Relaxed structures: Ga3Al3As2Sb4

One point defect at a time was put into Ga3Al3As2Sb4: Al vacancy (site 3 of 3); Ga-on-Sb antisite (site 3 of 4). The perfect cell has 24 atoms. Its lattice was held, and the atoms relaxed.

Ga3Al3As2Sb4 (Pm), relaxed in r2SCAN:
{"group": "Pm", "cell": {"a": 7.346, "b": 4.242, "c": 10.369, "beta": 90.01}, "sites": [["Al", "1a", 0.9843, 0, 0.989], ["Al", "1b", 0.1817, 0.5, 0.3249], ["Al", "1b", 0.5151, 0.5, 0.0088], ["As", "1b", 0.5051, 0.5, 0.2496], ["As", "1b", 0.8303, 0.5, 0.9163], ["Ga", "1a", 0.3332, 0, 0.671], ["Ga", "1a", 0.657, 0, 0.3297], ["Ga", "1b", 0.8305, 0.5, 0.6757], ["Sb", "1a", 0.3351, 0, 0.9237], ["Sb", "1a", 0.6651, 0, 0.5845], ["Sb", "1a", 0.9972, 0, 0.2437], ["Sb", "1b", 0.1656, 0.5, 0.5831]]}

Ga3Al3As2Sb4 (Pm), relaxed in PBEsol:
{"group": "Pm", "cell": {"a": 7.321, "b": 4.231, "c": 10.342, "beta": 90.07}, "sites": [["Al", "1a", 0.1819, 0, 0.3247], ["Al", "1a", 0.5155, 0, 0.0089], ["Al", "1b", 0.9842, 0.5, 0.9889], ["As", "1a", 0.506, 0, 0.2499], ["As", "1a", 0.8305, 0, 0.9158], ["Ga", "1a", 0.8303, 0, 0.6754], ["Ga", "1b", 0.3328, 0.5, 0.6712], ["Ga", "1b", 0.6569, 0.5, 0.3299], ["Sb", "1a", 0.1653, 0, 0.583], ["Sb", "1b", 0.3351, 0.5, 0.9241], ["Sb", "1b", 0.6649, 0.5, 0.5844], ["Sb", "1b", 0.9968, 0.5, 0.2438]]}

A neutral Al vacancy (site 3 of 3) in Ga3Al3As2Sb4 (Pm), 24-atom cell, relaxed in r2SCAN:
23
Lattice="7.3459 -4.2416 0.0006 -7.3459 -4.2416 -0.0006 -0.0008 -4.2416 -10.369" pbc="T T T"
Al 3.537 -10.604 -10.268
Al 3.578 -6.362 -10.26
As -3.716 -6.362 -7.791
As 3.626 -6.362 -7.763
Sb -0.094 -8.274 -7.726
Sb -0.094 -4.451 -7.726
Ga -4.864 -8.458 -7
Ga 2.482 -8.509 -7
Al 6.027 -6.362 -7.029
Sb -1.13 -6.362 -4.588
Sb 2.49 -8.467 -4.323
Sb 6.15 -6.362 -4.333
Sb 2.49 -4.258 -4.323
Ga -2.379 -8.413 -3.455
Ga -2.379 -4.312 -3.455
Ga 1.278 -2.121 -3.353
Ga 1.209 -6.362 -3.32
As 1.261 -2.121 -0.854
As 1.209 -6.362 -0.82
Sb -2.444 -4.241 -0.808
Sb 4.902 -4.242 -0.807
Al -7.232 -4.27 -0.027
Al 0.114 -4.213 -0.027

A neutral Al vacancy (site 3 of 3) in Ga3Al3As2Sb4 (Pm), 24-atom cell, relaxed in PBEsol:
23
Lattice="7.3209 -4.2311 0.0045 -7.3209 -4.2311 -0.0045 -0.0064 -4.2311 -10.3416" pbc="T T T"
Al -7.216 -8.496 -10.341
Al 0.104 -8.428 -10.336
Al 3.525 -10.578 -10.225
Al 3.561 -6.347 -10.224
Sb -0.139 -8.179 -7.661
As -3.635 -6.347 -7.742
As 3.603 -6.347 -7.729
Sb -0.139 -4.514 -7.661
Al -1.301 -10.578 -7.039
Ga 2.457 -8.501 -7
Ga -4.864 -8.424 -7.004
Sb -1.121 -6.347 -4.678
Sb 2.478 -8.438 -4.321
Sb 6.129 -6.347 -4.336
Sb 2.478 -4.255 -4.321
Ga -2.357 -8.376 -3.46
Ga -2.357 -4.317 -3.46
Ga 1.185 -6.347 -3.303
Ga 1.28 -2.116 -3.343
As 1.195 -6.347 -0.797
Sb -2.433 -4.231 -0.814
Sb 4.888 -4.231 -0.81
As 1.252 -2.116 -0.846

A neutral Ga-on-Sb antisite (site 3 of 4) in Ga3Al3As2Sb4 (Pm), 24-atom cell, relaxed in r2SCAN:
24
Lattice="7.3459 -4.2416 0.0006 -7.3459 -4.2416 -0.0006 -0.0008 -4.2416 -10.369" pbc="T T T"
Al -3.769 -6.382 -10.265
Al 3.577 -6.342 -10.265
Ga 0.009 -8.483 -7.869
As -3.728 -6.368 -7.773
As 3.618 -6.356 -7.773
Sb -0.021 -4.242 -7.816
Ga 2.382 -8.483 -7.068
Al -1.338 -10.48 -7.019
Ga -4.849 -8.483 -6.972
Al -1.338 -6.487 -7.019
Sb 2.456 -8.483 -4.372
Sb -1.217 -6.372 -4.337
Sb 6.129 -6.352 -4.336
Sb 2.451 -4.242 -4.315
Ga 1.259 -6.376 -3.352
Ga -2.435 -4.242 -3.406
Ga 4.892 -4.242 -3.383
Ga 1.259 -2.107 -3.352
As 1.265 -6.371 -0.861
As 1.265 -2.112 -0.861
Sb -2.399 -4.242 -0.765
Sb 4.889 -4.242 -0.768
Al -7.216 -4.242 -0.096
Al 0.198 -4.242 -0.013

A neutral Ga-on-Sb antisite (site 3 of 4) in Ga3Al3As2Sb4 (Pm), 24-atom cell, relaxed in PBEsol:
24
Lattice="7.3209 -4.2311 0.0045 -7.3209 -4.2311 -0.0045 -0.0064 -4.2311 -10.3416" pbc="T T T"
Al -3.767 -6.37 -10.236
Al 3.554 -6.323 -10.232
Ga 0.015 -8.462 -7.85
Sb -0.032 -4.231 -7.788
As -3.727 -6.351 -7.747
As 3.594 -6.343 -7.742
Al -1.335 -10.443 -7.009
Ga -4.84 -8.462 -6.955
Ga 2.366 -8.462 -7.046
Al -1.335 -6.481 -7.009
Sb 2.454 -8.462 -4.369
Sb -1.211 -6.357 -4.333
Sb 6.11 -6.336 -4.328
Sb 2.441 -4.231 -4.304
Ga -2.425 -4.231 -3.393
Ga 4.878 -4.231 -3.367
Ga 1.257 -6.364 -3.346
Ga 1.257 -2.098 -3.346
As 1.255 -6.356 -0.865
As 1.255 -2.106 -0.865
Sb -2.387 -4.231 -0.763
Sb 4.868 -4.231 -0.756
Al -7.193 -4.231 -0.095
Al 0.2 -4.231 -0.007
